Relaxed structures: Rb2TeO4

In Rb2TeO4, every Rb atom was replaced by Na, K, Cs or Tl. Each began in the structure of Rb2TeO4, and the atoms and the lattice relaxed within its symmetry.

Rb2TeO4 (I4/mmm), relaxed in PBEsol (VASP):
{"group": "I4/mmm", "cell": {"a": 4.025, "c": 13.955}, "sites": [["O", "4c", 0, 0.5, 0], ["O", "4e", 0, 0, 0.1339], ["Rb", "4e", 0, 0, 0.3423], ["Te", "2a", 0, 0, 0]]}

Rb2TeO4 (I4/mmm), relaxed in LDA (GPAW):
{"group": "I4/mmm", "cell": {"a": 3.952, "c": 13.637}, "sites": [["O", "4c", 0, 0.5, 0], ["O", "4e", 0, 0, 0.1348], ["Rb", "4e", 0, 0, 0.3398], ["Te", "2a", 0, 0, 0]]}

Na2TeO4 (I4/mmm), unstable to distortion according to a learned potential, relaxed in PBEsol (VASP):
{"group": "I4/mmm", "cell": {"a": 3.912, "c": 12.024}, "sites": [["Na", "4e", 0, 0, 0.3422], ["O", "4c", 0, 0.5, 0], ["O", "4e", 0, 0, 0.1546], ["Te", "2a", 0, 0, 0]]}

K2TeO4 (I4/mmm), relaxed in PBEsol (VASP):
{"group": "I4/mmm", "cell": {"a": 3.979, "c": 13.249}, "sites": [["K", "4e", 0, 0, 0.3434], ["O", "4c", 0, 0.5, 0], ["O", "4e", 0, 0, 0.1411], ["Te", "2a", 0, 0, 0]]}

Cs2TeO4 (I4/mmm), relaxed in PBEsol (VASP):
{"group": "I4/mmm", "cell": {"a": 4.071, "c": 15.211}, "sites": [["Cs", "4e", 0, 0, 0.3418], ["O", "4c", 0, 0.5, 0], ["O", "4e", 0, 0, 0.1225], ["Te", "2a", 0, 0, 0]]}

Tl2TeO4 (I4/mmm), unstable to distortion according to a learned potential, relaxed in LDA (GPAW):
{"group": "I4/mmm", "cell": {"a": 3.883, "c": 14.146}, "sites": [["O", "4c", 0, 0.5, 0], ["O", "4e", 0, 0, 0.1307], ["Te", "2a", 0, 0, 0], ["Tl", "4e", 0, 0, 0.3335]]}

Tl2TeO4 (I4/mmm), unstable to distortion according to a learned potential, relaxed in r2SCAN (VASP):
{"group": "I4/mmm", "cell": {"a": 3.911, "c": 15.141}, "sites": [["O", "4c", 0, 0.5, 0], ["O", "4e", 0, 0, 0.1229], ["Te", "2a", 0, 0, 0], ["Tl", "4e", 0, 0, 0.3377]]}

K2TeO4 (I4/mmm), held on the lattice of Rb2TeO4, relaxed in PBEsol (VASP):
{"group": "I4/mmm", "cell": {"a": 4.024, "c": 13.955}, "sites": [["K", "4e", 0, 0, 0.3502], ["O", "4c", 0, 0.5, 0], ["O", "4e", 0, 0, 0.1343], ["Te", "2a", 0, 0, 0]]}
